Relaxed structures: H2SeO3

Hydrostatic pressure was applied to H2SeO3. The atoms and the lattice relaxed at each pressure.

H2SeO3 (P1), relaxed in r2SCAN+D3(BJ) (VASP):
12
Lattice="4.5025 0.0118 0.0091 -0.7102 5.0087 0.0105 -0.1433 -1.281 5.6422" pbc="T T T"
O 2.6 1.577 0.883
H 2.733 2.531 1.131
O 2.063 4.101 1.338
Se 3.524 0.471 1.873
H 0.852 3.462 2.159
O 0.139 3.04 2.736
O 2.612 0.699 3.383
H 3.278 1.052 4.054
Se 0.764 2.992 4.403
O 0.031 1.598 4.901
H 0.521 0.02 5.008
O 0.262 -0.943 5.066

H2SeO3 (P1), relaxed in rev-vdW-DF2 (VASP):
12
Lattice="4.5938 -0.0069 0.0111 -0.7454 5.0316 -0.0098 -0.1384 -1.3082 5.682" pbc="T T T"
O 2.658 1.563 0.867
H 2.772 2.531 1.13
O 2.09 4.089 1.311
Se 3.599 0.451 1.877
H 0.864 3.471 2.154
O 0.131 3.054 2.733
O 2.662 0.677 3.408
H 3.344 1.032 4.083
Se 0.77 2.99 4.429
O 0.034 1.571 4.915
H 0.513 0.002 5.048
O 0.267 -0.978 5.132

H2SeO3 (P1), relaxed in PBEsol+D3(BJ) (SIESTA):
12
Lattice="4.3484 -0.0267 0.0073 -0.7284 4.9111 -0.0245 -0.1295 -1.2929 5.5797" pbc="T T T"
O 2.509 1.51 0.809
H 2.589 2.51 1.1
O 1.947 3.908 1.237
Se 3.47 0.431 1.856
H 0.852 3.386 2.042
O 0.075 2.953 2.631
O 2.465 0.634 3.378
H 3.198 0.996 4.061
Se 0.772 2.906 4.332
O 0.008 1.46 4.852
H 0.443 0.035 4.955
O 0.201 -0.979 5.063

H2SeO3 (P1), at 2 GPa, relaxed in r2SCAN+D3(BJ) (VASP):
12
Lattice="4.2194 0.029 0.0266 -0.644 5.0062 0.0136 -0.1185 -1.2751 5.5545" pbc="T T T"
O 2.419 1.618 0.902
H 2.613 2.569 1.118
O 1.944 4.14 1.276
Se 3.353 0.49 1.851
H 0.8 3.443 2.093
O 0.114 2.999 2.689
O 2.428 0.658 3.36
H 3.078 1.037 4.037
Se 0.792 2.988 4.338
H 0.555 0.051 4.942
O 0.032 1.627 4.887
O 0.26 -0.901 4.982

H2SeO3 (P1), at 2 GPa, relaxed in rev-vdW-DF2 (VASP):
12
Lattice="4.2556 0.0118 0.0275 -0.67 5.0297 -0.0044 -0.1132 -1.2998 5.5975" pbc="T T T"
O 2.437 1.609 0.894
H 2.622 2.574 1.119
O 1.946 4.133 1.247
Se 3.394 0.475 1.854
H 0.803 3.45 2.091
O 0.102 3.005 2.693
O 2.441 0.629 3.384
H 3.102 1.015 4.067
Se 0.799 2.989 4.369
O 0.03 1.607 4.914
O 0.253 -0.928 5.043
H 0.54 0.042 4.982

H2SeO3 (P1), at 2 GPa, relaxed in PBEsol+D3(BJ) (SIESTA):
12
Lattice="4.0851 0.0011 0.0319 -0.6558 4.9097 -0.0166 -0.0991 -1.2811 5.5288" pbc="T T T"
O 2.329 1.554 0.851
H 2.474 2.554 1.104
O 1.853 3.959 1.2
Se 3.322 0.461 1.845
H 0.807 3.384 2.01
O 0.06 2.926 2.619
O 2.311 0.6 3.374
H 3.023 0.992 4.064
Se 0.822 2.905 4.297
H 0.483 0.076 4.92
O 0.023 1.494 4.866
O 0.213 -0.933 5.011

H2SeO3 (P1), at 4 GPa, relaxed in r2SCAN+D3(BJ) (VASP):
12
Lattice="4.0418 0.0412 0.0391 -0.6018 4.9939 0.0134 -0.1002 -1.271 5.5075" pbc="T T T"
O 2.303 1.639 0.917
H 2.53 2.587 1.11
O 1.869 4.152 1.242
Se 3.248 0.501 1.837
H 0.771 3.428 2.06
O 0.1 2.973 2.669
O 2.321 0.633 3.347
H 2.962 1.026 4.027
Se 0.814 2.976 4.302
O 0.261 -0.878 4.941
H 0.575 0.069 4.908
O 0.034 1.635 4.876

H2SeO3 (P1), at 4 GPa, relaxed in rev-vdW-DF2 (VASP):
12
Lattice="4.0418 0.0273 0.041 -0.619 5.0194 -0.002 -0.0936 -1.2935 5.562" pbc="T T T"
O 2.294 1.636 0.919
H 2.52 2.599 1.115
O 1.853 4.154 1.216
Se 3.268 0.49 1.842
H 0.77 3.438 2.07
O 0.088 2.979 2.686
O 2.314 0.598 3.374
H 2.963 1.005 4.06
Se 0.823 2.979 4.346
O 0.029 1.621 4.917
O 0.251 -0.899 5.009
H 0.56 0.064 4.957

H2SeO3 (P1), at 4 GPa, relaxed in PBEsol+D3(BJ) (SIESTA):
12
Lattice="3.8958 0.0235 0.0495 -0.6007 4.9055 -0.0135 -0.0769 -1.2753 5.5137" pbc="T T T"
O 2.202 1.586 0.887
H 2.389 2.584 1.111
O 1.78 3.992 1.18
Se 3.216 0.481 1.84
H 0.778 3.382 2.006
O 0.052 2.909 2.629
O 2.208 0.574 3.375
H 2.907 0.988 4.068
Se 0.859 2.898 4.287
H 0.51 0.101 4.916
O 0.029 1.514 4.883
O 0.224 -0.904 4.996

H2SeO3 (P1), at 6 GPa, relaxed in r2SCAN+D3(BJ) (VASP):
12
Lattice="3.9229 0.049 0.0471 -0.5729 4.9718 0.0118 -0.0892 -1.266 5.4716" pbc="T T T"
O 2.228 1.646 0.924
H 2.467 2.594 1.103
O 1.82 4.143 1.218
Se 3.18 0.506 1.825
H 0.754 3.408 2.036
O 0.091 2.95 2.653
O 2.25 0.614 3.333
H 2.886 1.016 4.016
Se 0.83 2.959 4.274
O 0.26 -0.864 4.913
H 0.578 0.082 4.879
O 0.038 1.631 4.861

H2SeO3 (P1), at 6 GPa, relaxed in rev-vdW-DF2 (VASP):
12
Lattice="3.9074 0.0366 0.0492 -0.5865 4.9963 -0.0024 -0.0824 -1.287 5.5272" pbc="T T T"
O 2.21 1.649 0.927
H 2.447 2.612 1.11
O 1.793 4.15 1.191
Se 3.191 0.499 1.83
H 0.748 3.419 2.048
O 0.077 2.953 2.674
O 2.233 0.576 3.361
H 2.876 0.993 4.051
Se 0.842 2.961 4.32
H 0.565 0.079 4.931
O 0.031 1.617 4.904
O 0.25 -0.883 4.979

H2SeO3 (P1), at 6 GPa, relaxed in PBEsol+D3(BJ) (SIESTA):
12
Lattice="3.7799 0.0336 0.0588 -0.5702 4.8931 -0.0122 -0.0648 -1.2697 5.4896" pbc="T T T"
O 2.126 1.598 0.902
H 2.333 2.596 1.108
O 1.732 3.999 1.163
Se 3.153 0.49 1.831
H 0.756 3.371 1.993
O 0.041 2.892 2.625
O 2.143 0.556 3.366
H 2.834 0.981 4.063
Se 0.88 2.889 4.269
H 0.522 0.117 4.901
O 0.033 1.521 4.881
O 0.228 -0.887 4.974
